Relaxed structures: Mg2ZnO3

A uniaxial stress strained Mg2ZnO3 along [110]. Positive strain is tensile. Indices refer to the conventional cell of the ordered crystal (I4/mmm). On the cubic axes of the simpler crystal in which Mg and Zn aren't told apart, [110] is of the type <100>. The atoms and the rest of the lattice relaxed, so that the only stress is the imposed one.

Mg2ZnO3 (I4/mmm), relaxed in AM05 (SIESTA):
{"group": "I4/mmm", "cell": {"a": 3.01, "c": 12.734}, "sites": [["Mg", "4e", 0, 0, 0.3351], ["O", "2b", 0, 0, 0.5], ["O", "4e", 0, 0, 0.1675], ["Zn", "2a", 0, 0, 0]]}

Mg2ZnO3 (I4/mmm), -2.4% uniaxial strain along [110], relaxed in r2SCAN (VASP):
{"group": "Fmmm", "cell": {"a": 4.126, "b": 4.259, "c": 12.749}, "sites": [["Mg", "8i", 0, 0, 0.334], ["O", "4b", 0, 0, 0.5], ["O", "8i", 0, 0, 0.1685], ["Zn", "4a", 0, 0, 0]]}

Mg2ZnO3 (I4/mmm), -2.4% uniaxial strain along [110], relaxed in PBEsol (VASP):
{"group": "Fmmm", "cell": {"a": 4.135, "b": 4.269, "c": 12.768}, "sites": [["Mg", "8i", 0, 0, 0.3343], ["O", "4b", 0, 0, 0.5], ["O", "8i", 0, 0, 0.1683], ["Zn", "4a", 0, 0, 0]]}

Mg2ZnO3 (I4/mmm), -2.4% uniaxial strain along [110], relaxed in AM05 (SIESTA):
{"group": "Fmmm", "cell": {"a": 4.154, "b": 4.284, "c": 12.826}, "sites": [["Mg", "8i", 0, 0, 0.3349], ["O", "4b", 0, 0, 0.5], ["O", "8i", 0, 0, 0.1676], ["Zn", "4a", 0, 0, 0]]}

Mg2ZnO3 (I4/mmm), -1.2% uniaxial strain along [110], relaxed in r2SCAN (VASP):
{"group": "Fmmm", "cell": {"a": 4.177, "b": 4.243, "c": 12.703}, "sites": [["Mg", "8i", 0, 0, 0.3341], ["O", "4b", 0, 0, 0.5], ["O", "8i", 0, 0, 0.1685], ["Zn", "4a", 0, 0, 0]]}

Mg2ZnO3 (I4/mmm), -1.2% uniaxial strain along [110], relaxed in PBEsol (VASP):
{"group": "Fmmm", "cell": {"a": 4.186, "b": 4.252, "c": 12.72}, "sites": [["Mg", "8i", 0, 0, 0.3344], ["O", "4b", 0, 0, 0.5], ["O", "8i", 0, 0, 0.1683], ["Zn", "4a", 0, 0, 0]]}

Mg2ZnO3 (I4/mmm), -1.2% uniaxial strain along [110], relaxed in AM05 (SIESTA):
{"group": "Fmmm", "cell": {"a": 4.205, "b": 4.268, "c": 12.779}, "sites": [["Mg", "8i", 0, 0, 0.335], ["O", "4b", 0, 0, 0.5], ["O", "8i", 0, 0, 0.1676], ["Zn", "4a", 0, 0, 0]]}

Mg2ZnO3 (I4/mmm), +1.2% uniaxial strain along [110], relaxed in r2SCAN (VASP):
{"group": "Fmmm", "cell": {"a": 4.213, "b": 4.278, "c": 12.619}, "sites": [["Mg", "8i", 0, 0, 0.3342], ["O", "4b", 0, 0, 0.5], ["O", "8i", 0, 0, 0.1684], ["Zn", "4a", 0, 0, 0]]}

Mg2ZnO3 (I4/mmm), +1.2% uniaxial strain along [110], relaxed in PBEsol (VASP):
{"group": "Fmmm", "cell": {"a": 4.223, "b": 4.288, "c": 12.635}, "sites": [["Mg", "8i", 0, 0, 0.3346], ["O", "4b", 0, 0, 0.5], ["O", "8i", 0, 0, 0.1681], ["Zn", "4a", 0, 0, 0]]}

Mg2ZnO3 (I4/mmm), +1.2% uniaxial strain along [110], relaxed in AM05 (SIESTA):
{"group": "Fmmm", "cell": {"a": 4.245, "b": 4.307, "c": 12.695}, "sites": [["Mg", "8i", 0, 0, 0.3351], ["O", "4b", 0, 0, 0.5], ["O", "8i", 0, 0, 0.1674], ["Zn", "4a", 0, 0, 0]]}

Mg2ZnO3 (I4/mmm), +2.4% uniaxial strain along [110], relaxed in r2SCAN (VASP):
{"group": "Fmmm", "cell": {"a": 4.2, "b": 4.329, "c": 12.581}, "sites": [["Mg", "8i", 0, 0, 0.3343], ["O", "4b", 0, 0, 0.5], ["O", "8i", 0, 0, 0.1683], ["Zn", "4a", 0, 0, 0]]}

Mg2ZnO3 (I4/mmm), +2.4% uniaxial strain along [110], relaxed in PBEsol (VASP):
{"group": "Fmmm", "cell": {"a": 4.21, "b": 4.339, "c": 12.596}, "sites": [["Mg", "8i", 0, 0, 0.3346], ["O", "4b", 0, 0, 0.5], ["O", "8i", 0, 0, 0.1681], ["Zn", "4a", 0, 0, 0]]}

Mg2ZnO3 (I4/mmm), +2.4% uniaxial strain along [110], relaxed in AM05 (SIESTA):
{"group": "Fmmm", "cell": {"a": 4.232, "b": 4.358, "c": 12.665}, "sites": [["Mg", "8i", 0, 0, 0.3351], ["O", "4b", 0, 0, 0.5], ["O", "8i", 0, 0, 0.1674], ["Zn", "4a", 0, 0, 0]]}

Mg2ZnO3 (I4/mmm), +2.4% uniaxial strain along [110], other dimensions held, relaxed in r2SCAN (VASP):
{"group": "Fmmm", "cell": {"a": 4.227, "b": 4.329, "c": 12.659}, "sites": [["Mg", "8i", 0, 0, 0.3343], ["O", "4b", 0, 0, 0.5], ["O", "8i", 0, 0, 0.1683], ["Zn", "4a", 0, 0, 0]]}

Mg2ZnO3 (I4/mmm), +2.4% uniaxial strain along [110], other dimensions held, relaxed in PBEsol (VASP):
{"group": "Fmmm", "cell": {"a": 4.237, "b": 4.339, "c": 12.676}, "sites": [["Mg", "8i", 0, 0, 0.3346], ["O", "4b", 0, 0, 0.5], ["O", "8i", 0, 0, 0.168], ["Zn", "4a", 0, 0, 0]]}

Mg2ZnO3 (I4/mmm), +2.4% uniaxial strain along [110], other dimensions held, relaxed in AM05 (SIESTA):
{"group": "Fmmm", "cell": {"a": 4.256, "b": 4.358, "c": 12.735}, "sites": [["Mg", "8i", 0, 0, 0.3352], ["O", "4b", 0, 0, 0.5], ["O", "8i", 0, 0, 0.1673], ["Zn", "4a", 0, 0, 0]]}
